Relaxed structures: ZrTi4NbN6

One point defect at a time was put into ZrTi4NbN6: Nb-on-Ti antisite (site 1 of 2); Ti vacancy (site 2 of 2). The perfect cell has 24 atoms. Its lattice was held, and the atoms relaxed.

ZrTi4NbN6 (P2/m), relaxed in r2SCAN (VASP):
{"group": "P2/m", "cell": {"a": 4.342, "b": 4.343, "c": 6.867, "beta": 108.43}, "sites": [["N", "1a", 0, 0, 0], ["N", "1e", 0.5, 0.5, 0], ["N", "2m", 0.3305, 0, 0.661], ["N", "2n", 0.1701, 0.5, 0.3399], ["Nb", "1d", 0.5, 0, 0], ["Ti", "2m", 0.1707, 0, 0.3411], ["Ti", "2n", 0.3283, 0.5, 0.6565], ["Zr", "1b", 0, 0.5, 0]]}

ZrTi4NbN6 (P2/m), relaxed in PBEsol (VASP):
{"group": "P2/m", "cell": {"a": 4.31, "b": 4.31, "c": 6.81, "beta": 108.45}, "sites": [["N", "1a", 0, 0, 0], ["N", "1e", 0.5, 0.5, 0], ["N", "2m", 0.3307, 0, 0.6613], ["N", "2n", 0.1707, 0.5, 0.341], ["Nb", "1d", 0.5, 0, 0], ["Ti", "2m", 0.1706, 0, 0.341], ["Ti", "2n", 0.3289, 0.5, 0.6578], ["Zr", "1b", 0, 0.5, 0]]}

A neutral Nb-on-Ti antisite (site 1 of 2) in ZrTi4NbN6 (P2/m), 24-atom cell, relaxed in r2SCAN (VASP):
24
Lattice="4.3418 0 4.3432 -4.3418 0 4.3432 2.1709 -6.5144 0" pbc="T T T"
N 0 -6.511 2.172
Ti -0.001 -4.278 2.177
N 2.17 -4.301 2.219
N 0 -2.218 2.176
Ti 2.171 -2.234 2.161
Zr 0 -0.008 2.171
Nb 4.356 -6.459 4.343
Nb -0.018 -6.436 4.343
Nb -2.164 -4.365 4.343
N 0.046 -4.274 4.343
Ti 2.169 -4.304 4.343
N 4.303 -4.283 4.343
N -2.167 -2.161 4.343
Ti 0.032 -2.241 4.343
N 2.169 -2.185 4.343
Ti 4.307 -2.228 4.343
N 4.344 -0.114 4.343
N -0.004 -0.022 4.343
N 0 -6.511 6.514
Ti -0.001 -4.278 6.51
N 2.17 -4.301 6.467
N 0 -2.218 6.511
Ti 2.171 -2.234 6.526
Zr 0 -0.008 6.515

A neutral Nb-on-Ti antisite (site 1 of 2) in ZrTi4NbN6 (P2/m), 24-atom cell, relaxed in PBEsol (VASP):
24
Lattice="4.3097 0 4.3104 -4.3097 0 4.3104 2.1549 -6.4603 0" pbc="T T T"
N 0 -6.454 2.155
N 2.155 -4.259 2.197
Ti 0 -4.25 2.158
N -0.001 -2.206 2.158
Ti 2.155 -2.202 2.158
Zr 0 -0.011 2.157
Nb -0.006 -6.417 4.31
Nb 4.313 -6.433 4.31
Nb -2.151 -4.304 4.31
N 0.041 -4.254 4.31
Ti 2.153 -4.263 4.31
N 4.273 -4.258 4.31
Ti 0.024 -2.214 4.31
N 2.154 -2.173 4.31
Ti 4.285 -2.2 4.31
N -2.152 -2.145 4.31
N 4.31 -0.082 4.31
N -0.002 -0.015 4.31
N 2.155 -4.259 6.424
N 0 -6.454 6.466
Ti 0 -4.25 6.463
N -0.001 -2.206 6.463
Ti 2.155 -2.202 6.462
Zr 0 -0.011 6.464

A neutral Ti vacancy (site 2 of 2) in ZrTi4NbN6 (P2/m), 24-atom cell, relaxed in r2SCAN (VASP):
23
Lattice="4.3418 0 4.3432 -4.3418 0 4.3432 2.1709 -6.5144 0" pbc="T T T"
Zr 2.215 -6.493 2.172
Ti 0.003 -4.299 2.172
N 2.08 -4.307 2.172
Ti 2.271 -2.301 2.172
N -0.003 -2.221 2.172
N 2.169 -0.14 2.172
Nb -0.004 -6.39 4.317
N 0.002 -4.303 4.316
Ti 2.174 -4.291 4.323
Ti 4.344 -2.335 4.3
N -2.169 -2.184 4.344
N 2.173 -2.184 4.343
N -0.003 -0.017 4.345
N 4.339 -0.017 4.341
Nb 4.338 -6.39 4.369
Ti -2.168 -4.291 4.363
N 4.344 -4.303 4.371
Ti 0.002 -2.335 4.386
Zr 2.113 -6.402 6.515
N 2.263 -4.249 6.515
Ti 2.083 -2.284 6.515
N 0.007 -2.146 6.515
N 2.163 -0.006 6.515

A neutral Ti vacancy (site 2 of 2) in ZrTi4NbN6 (P2/m), 24-atom cell, relaxed in PBEsol (VASP):
23
Lattice="4.3097 0 4.3104 -4.3097 0 4.3104 2.1549 -6.4603 0" pbc="T T T"
Zr 2.187 -6.44 2.155
Ti 0.002 -4.266 2.155
N 2.079 -4.269 2.155
Ti 2.238 -2.277 2.155
N 0.001 -2.208 2.155
N 2.152 -0.117 2.155
Nb -0.003 -6.353 4.3
Nb 4.306 -6.353 4.32
Ti -2.153 -4.256 4.328
N 0.002 -4.271 4.292
Ti 2.156 -4.256 4.293
N 4.312 -4.271 4.329
Ti 4.312 -2.307 4.265
N -2.153 -2.164 4.312
N 2.157 -2.164 4.309
N -0.003 -0.018 4.313
N 4.307 -0.018 4.308
Ti 0.002 -2.307 4.355
Zr 2.111 -6.356 6.466
N 2.23 -4.211 6.466
Ti 2.084 -2.25 6.466
N 0.004 -2.145 6.466
N 2.147 -0.002 6.466
